Relaxed structures: EuAu2Sn

Biaxial strain was applied to EuAu2Sn in the (110) plane. Positive strain is tensile. The atoms and the rest of the lattice relaxed, so that the only stress is the imposed one.

EuAu2Sn (Fm-3m), spin-polarized, unstable to distortion according to a learned potential, relaxed in PBEsol:
{"group": "Fm-3m", "cell": {"a": 7.03}, "sites": [["Au", "8c", 0.25, 0.25, 0.25], ["Eu", "4b", 0, 0, 0.5], ["Sn", "4a", 0, 0, 0]]}

EuAu2Sn (Fm-3m), -2.4% biaxial strain in the (110) plane, spin-polarized, relaxed in PBEsol:
{"group": "Immm", "cell": {"a": 4.851, "b": 5.119, "c": 6.861}, "sites": [["Au", "4j", 0, 0.5, 0.2582], ["Eu", "2c", 0, 0, 0.5], ["Sn", "2a", 0, 0, 0]]}

EuAu2Sn (Fm-3m), -1.2% biaxial strain in the (110) plane, spin-polarized, relaxed in PBEsol:
{"group": "Immm", "cell": {"a": 4.911, "b": 5.044, "c": 6.945}, "sites": [["Au", "4j", 0, 0.5, 0.2542], ["Eu", "2c", 0, 0, 0.5], ["Sn", "2a", 0, 0, 0]]}

EuAu2Sn (Fm-3m), +1.2% biaxial strain in the (110) plane, spin-polarized, relaxed in PBEsol:
{"group": "Immm", "cell": {"a": 4.9, "b": 5.03, "c": 7.114}, "sites": [["Au", "4j", 0, 0.5, 0.2543], ["Eu", "2c", 0, 0, 0.5], ["Sn", "2a", 0, 0, 0]]}

EuAu2Sn (Fm-3m), +2.4% biaxial strain in the (110) plane, spin-polarized, relaxed in PBEsol:
{"group": "Immm", "cell": {"a": 4.832, "b": 5.09, "c": 7.198}, "sites": [["Au", "4j", 0, 0.5, 0.2584], ["Eu", "2c", 0, 0, 0.5], ["Sn", "2a", 0, 0, 0]]}

EuAu2Sn (Fm-3m), +2.4% biaxial strain in the (110) plane, other dimensions held, spin-polarized, relaxed in PBEsol:
{"group": "Immm", "cell": {"a": 4.971, "b": 5.09, "c": 7.198}, "sites": [["Au", "4j", 0, 0.5, 0.2545], ["Eu", "2c", 0, 0, 0.5], ["Sn", "2a", 0, 0, 0]]}
